Relaxed structures: CdZn2Te3

In CdZn2Te3, one Te atom in 18 (site 1 of 6) was replaced by Cl, Br or I. All runs used one cell of 36 atoms, in which the atoms and the lattice relaxed.

CdZn2Te3 (P3m1), relaxed in r2SCAN:
{"group": "P3m1", "cell": {"a": 4.417, "c": 21.813}, "sites": [["Cd", "1a", 0, 0, 0.7549], ["Cd", "1b", "1/3", "2/3", 0.5744], ["Te", "1a", 0, 0, 0.1253], ["Te", "1a", 0, 0, 0.626], ["Te", "1b", "1/3", "2/3", 0.445], ["Te", "1b", "1/3", "2/3", 0.9655], ["Te", "1c", "2/3", "1/3", 0.2851], ["Te", "1c", "2/3", "1/3", 0.8062], ["Zn", "1a", 0, 0, 0.2467], ["Zn", "1b", "1/3", "2/3", 0.0869], ["Zn", "1c", "2/3", "1/3", 0.4066], ["Zn", "1c", "2/3", "1/3", 0.9273]]}

CdZn2Te3 (P3m1), relaxed in r2SCAN+D4:
{"group": "P3m1", "cell": {"a": 4.397, "c": 21.729}, "sites": [["Cd", "1a", 0, 0, 0.7549], ["Cd", "1b", "1/3", "2/3", 0.5742], ["Te", "1a", 0, 0, 0.1253], ["Te", "1a", 0, 0, 0.626], ["Te", "1b", "1/3", "2/3", 0.4449], ["Te", "1b", "1/3", "2/3", 0.9656], ["Te", "1c", "2/3", "1/3", 0.2851], ["Te", "1c", "2/3", "1/3", 0.8064], ["Zn", "1a", 0, 0, 0.2467], ["Zn", "1b", "1/3", "2/3", 0.087], ["Zn", "1c", "2/3", "1/3", 0.4065], ["Zn", "1c", "2/3", "1/3", 0.9275]]}

Cl substituting for Te (site 1 of 6) in CdZn2Te3 (P3m1), 1 in 18, relaxed in r2SCAN:
36
Lattice="6.6565 3.843 -0.0008 6.6565 -3.843 0.0008 0 0.0047 -21.6868" pbc="T T T"
Zn 4.411 -2.542 -19.775
Zn 2.246 1.301 -19.776
Zn 6.657 1.266 -19.768
Te 4.439 0.006 -18.973
Te 8.875 0.006 -18.973
Cl 6.657 3.827 -18.879
Zn 4.438 0.001 -16.338
Zn 8.876 0.001 -16.338
Zn 6.657 3.84 -16.345
Te 6.657 -1.296 -15.566
Te 4.449 2.569 -15.563
Te 8.865 2.569 -15.563
Zn 6.657 -1.296 -12.896
Zn 4.451 2.569 -12.895
Zn 8.863 2.569 -12.895
Te 2.227 1.285 -12.079
Te 6.657 1.271 -12.079
Te 11.087 1.285 -12.079
Cd 2.216 1.279 -9.247
Cd 6.657 1.285 -9.246
Cd 11.098 1.279 -9.247
Te 4.438 0 -8.141
Te 8.876 0 -8.141
Te 6.657 3.844 -8.13
Cd 6.657 -3.84 -5.301
Cd 4.438 0.001 -5.324
Cd 8.876 0.001 -5.324
Te 2.226 -1.283 -4.207
Te 6.657 -1.27 -4.205
Te 4.432 2.56 -4.207
Zn 2.239 -1.291 -1.564
Zn 6.657 -1.253 -1.561
Zn 4.419 2.552 -1.564
Te 4.467 -2.577 -0.728
Te 8.847 -2.577 -0.728
Te 6.657 1.318 -0.724

Cl substituting for Te (site 1 of 6) in CdZn2Te3 (P3m1), 1 in 18, relaxed in PBEsol:
36
Lattice="6.5986 3.8101 -0.0001 6.5986 -3.8101 0.0001 0 0.0006 -21.4727" pbc="T T T"
Zn 4.391 -2.536 -19.576
Zn 2.208 1.275 -19.576
Zn 6.599 1.264 -19.573
Te 4.4 0 -18.786
Te 8.798 0 -18.786
Cl 6.599 3.804 -18.717
Zn 4.399 -0.003 -16.169
Zn 8.799 -0.003 -16.169
Zn 6.599 3.806 -16.18
Te 6.599 -1.285 -15.409
Te 4.409 2.542 -15.408
Te 8.789 2.542 -15.408
Zn 6.599 -1.29 -12.758
Zn 4.414 2.545 -12.757
Zn 8.785 2.545 -12.757
Te 2.209 1.272 -11.956
Te 6.599 1.256 -11.956
Te 10.989 1.272 -11.956
Cd 4.403 -2.542 -9.154
Cd 2.196 1.268 -9.154
Cd 6.599 1.274 -9.154
Te 4.4 0 -8.063
Te 8.799 0 -8.063
Te 0 0 -8.048
Cd 6.599 -3.808 -5.25
Cd 4.4 0.002 -5.277
Cd 8.798 0.002 -5.277
Te 2.208 -1.273 -4.171
Te 6.599 -1.259 -4.171
Te 10.99 -1.273 -4.171
Zn 2.221 -1.282 -1.548
Zn 6.599 -1.243 -1.547
Zn 4.378 2.528 -1.548
Te 4.429 -2.557 -0.727
Te 2.17 1.253 -0.727
Te 6.599 1.305 -0.725

Cl substituting for Te (site 1 of 6) in CdZn2Te3 (P3m1), 1 in 18, relaxed in HSE06:
36
Lattice="6.6993 3.8655 -0.0038 6.6993 -3.8655 0.0038 0 0.0216 -21.7308" pbc="T T T"
Zn 4.378 -2.497 -19.854
Zn 9.021 -2.497 -19.854
Zn 6.7 1.313 -19.809
Te 4.477 0.039 -19.002
Te 8.923 0.039 -19.002
Cl 6.7 3.786 -18.908
Zn 6.7 3.852 -16.366
Zn 4.466 0.004 -16.339
Zn 8.934 0.004 -16.339
Te 6.7 -1.305 -15.588
Te 4.474 2.586 -15.576
Te 8.925 2.586 -15.576
Zn 6.7 -1.299 -12.897
Zn 4.478 2.588 -12.89
Zn 8.921 2.588 -12.89
Te 2.239 1.299 -12.084
Te 6.7 1.284 -12.084
Te 11.16 1.299 -12.084
Cd 2.232 1.29 -9.249
Cd 6.7 1.292 -9.246
Cd 11.168 1.29 -9.249
Te 4.466 0.004 -8.161
Te 8.934 0.004 -8.161
Te 6.7 3.871 -8.159
Cd 6.7 -3.857 -5.322
Cd 4.468 0.004 -5.341
Cd 8.932 0.004 -5.341
Te 2.237 -1.285 -4.248
Te 6.7 -1.273 -4.24
Te 11.163 -1.285 -4.248
Zn 2.247 -1.294 -1.592
Zn 11.153 -1.294 -1.592
Zn 6.7 -1.246 -1.581
Te 4.492 -2.582 -0.763
Te 8.907 -2.582 -0.763
Te 6.7 1.335 -0.737

Br substituting for Te (site 1 of 6) in CdZn2Te3 (P3m1), 1 in 18, relaxed in r2SCAN:
{"group": "P31m", "cell": {"a": 7.695, "c": 21.767}, "sites": [["Br", "1a", 0, 0, 0.8733], ["Cd", "1a", 0, 0, 0.2449], ["Cd", "2b", "1/3", "2/3", 0.2455], ["Cd", "3c", 0, 0.333, 0.4256], ["Te", "1a", 0, 0, 0.3745], ["Te", "2b", "1/3", "2/3", 0.3748], ["Te", "2b", "1/3", "2/3", 0.8735], ["Te", "3c", 0, 0.3303, 0.0347], ["Te", "3c", 0, 0.334, 0.5558], ["Te", "3c", 0, 0.6661, 0.1942], ["Te", "3c", 0, 0.6669, 0.7159], ["Zn", "1a", 0, 0, 0.7481], ["Zn", "2b", "1/3", "2/3", 0.7514], ["Zn", "3c", 0, 0.3475, 0.9143], ["Zn", "3c", 0, 0.6639, 0.073], ["Zn", "3c", 0, 0.6677, 0.5928]]}

Br substituting for Te (site 1 of 6) in CdZn2Te3 (P3m1), 1 in 18, relaxed in PBEsol:
{"group": "P31m", "cell": {"a": 7.621, "c": 21.583}, "sites": [["Br", "1a", 0, 0, 0.1259], ["Cd", "1a", 0, 0, 0.7549], ["Cd", "2b", "1/3", "2/3", 0.7542], ["Cd", "3c", 0, 0.667, 0.5745], ["Te", "1a", 0, 0, 0.6257], ["Te", "2b", "1/3", "2/3", 0.127], ["Te", "2b", "1/3", "2/3", 0.6252], ["Te", "3c", 0, 0.3332, 0.2845], ["Te", "3c", 0, 0.334, 0.8055], ["Te", "3c", 0, 0.6658, 0.4446], ["Te", "3c", 0, 0.6698, 0.9649], ["Zn", "1a", 0, 0, 0.2512], ["Zn", "2b", "1/3", "2/3", 0.2492], ["Zn", "3c", 0, 0.332, 0.4077], ["Zn", "3c", 0, 0.3362, 0.9268], ["Zn", "3c", 0, 0.6534, 0.0853]]}

Br substituting for Te (site 1 of 6) in CdZn2Te3 (P3m1), 1 in 18, relaxed in HSE06:
{"group": "P31m", "cell": {"a": 7.737, "c": 21.817}, "sites": [["Br", "1a", 0, 0, 0.1264], ["Cd", "1a", 0, 0, 0.7548], ["Cd", "2b", "1/3", "2/3", 0.7544], ["Cd", "3c", 0, 0.6669, 0.5753], ["Te", "1a", 0, 0, 0.6253], ["Te", "2b", "1/3", "2/3", 0.1264], ["Te", "2b", "1/3", "2/3", 0.625], ["Te", "3c", 0, 0.3331, 0.2848], ["Te", "3c", 0, 0.3338, 0.8045], ["Te", "3c", 0, 0.6662, 0.4452], ["Te", "3c", 0, 0.6696, 0.9643], ["Zn", "1a", 0, 0, 0.2525], ["Zn", "2b", "1/3", "2/3", 0.2491], ["Zn", "3c", 0, 0.3325, 0.4086], ["Zn", "3c", 0, 0.336, 0.9262], ["Zn", "3c", 0, 0.651, 0.0849]]}

I substituting for Te (site 1 of 6) in CdZn2Te3 (P3m1), 1 in 18, relaxed in r2SCAN:
{"group": "P31m", "cell": {"a": 7.713, "c": 21.85}, "sites": [["Cd", "1a", 0, 0, 0.7542], ["Cd", "2b", "1/3", "2/3", 0.7542], ["Cd", "3c", 0, 0.6666, 0.5749], ["I", "1a", 0, 0, 0.125], ["Te", "1a", 0, 0, 0.6253], ["Te", "2b", "1/3", "2/3", 0.1271], ["Te", "2b", "1/3", "2/3", 0.6253], ["Te", "3c", 0, 0.3332, 0.8049], ["Te", "3c", 0, 0.3346, 0.2861], ["Te", "3c", 0, 0.6668, 0.4452], ["Te", "3c", 0, 0.668, 0.9632], ["Zn", "1a", 0, 0, 0.2577], ["Zn", "2b", "1/3", "2/3", 0.2501], ["Zn", "3c", 0, 0.3336, 0.4094], ["Zn", "3c", 0, 0.3355, 0.9255], ["Zn", "3c", 0, 0.6384, 0.0821]]}

I substituting for Te (site 1 of 6) in CdZn2Te3 (P3m1), 1 in 18, relaxed in PBEsol:
{"group": "P31m", "cell": {"a": 7.645, "c": 21.64}, "sites": [["Cd", "1a", 0, 0, 0.2459], ["Cd", "2b", "1/3", "2/3", 0.2459], ["Cd", "3c", 0, 0.3333, 0.425], ["I", "1a", 0, 0, 0.8753], ["Te", "1a", 0, 0, 0.3747], ["Te", "2b", "1/3", "2/3", 0.3747], ["Te", "2b", "1/3", "2/3", 0.8728], ["Te", "3c", 0, 0.3318, 0.0371], ["Te", "3c", 0, 0.3334, 0.5546], ["Te", "3c", 0, 0.6652, 0.7138], ["Te", "3c", 0, 0.6667, 0.1954], ["Zn", "1a", 0, 0, 0.7429], ["Zn", "2b", "1/3", "2/3", 0.7499], ["Zn", "3c", 0, 0.3581, 0.9174], ["Zn", "3c", 0, 0.6646, 0.0744], ["Zn", "3c", 0, 0.6667, 0.5903]]}

I substituting for Te (site 1 of 6) in CdZn2Te3 (P3m1), 1 in 18, relaxed in r2SCAN+D4:
{"group": "P31m", "cell": {"a": 7.679, "c": 21.756}, "sites": [["Cd", "1a", 0, 0, 0.7541], ["Cd", "2b", "1/3", "2/3", 0.7542], ["Cd", "3c", 0, 0.6667, 0.5747], ["I", "1a", 0, 0, 0.1249], ["Te", "1a", 0, 0, 0.6253], ["Te", "2b", "1/3", "2/3", 0.1271], ["Te", "2b", "1/3", "2/3", 0.6253], ["Te", "3c", 0, 0.3332, 0.8051], ["Te", "3c", 0, 0.3346, 0.286], ["Te", "3c", 0, 0.6667, 0.445], ["Te", "3c", 0, 0.6681, 0.9633], ["Zn", "1a", 0, 0, 0.2574], ["Zn", "2b", "1/3", "2/3", 0.25], ["Zn", "3c", 0, 0.3335, 0.4093], ["Zn", "3c", 0, 0.3355, 0.9258], ["Zn", "3c", 0, 0.6395, 0.0825]]}

I substituting for Te (site 1 of 6) in CdZn2Te3 (P3m1), 1 in 18, relaxed in HSE06:
{"group": "P31m", "cell": {"a": 7.755, "c": 21.914}, "sites": [["Cd", "1a", 0, 0, 0.754], ["Cd", "2b", "1/3", "2/3", 0.7541], ["Cd", "3c", 0, 0.6667, 0.5759], ["I", "1a", 0, 0, 0.1251], ["Te", "1a", 0, 0, 0.6251], ["Te", "2b", "1/3", "2/3", 0.1267], ["Te", "2b", "1/3", "2/3", 0.6251], ["Te", "3c", 0, 0.3332, 0.8036], ["Te", "3c", 0, 0.3347, 0.2866], ["Te", "3c", 0, 0.6669, 0.4462], ["Te", "3c", 0, 0.6679, 0.9627], ["Zn", "1a", 0, 0, 0.2583], ["Zn", "2b", "1/3", "2/3", 0.25], ["Zn", "3c", 0, 0.3337, 0.4101], ["Zn", "3c", 0, 0.3353, 0.9247], ["Zn", "3c", 0, 0.6394, 0.0822]]}
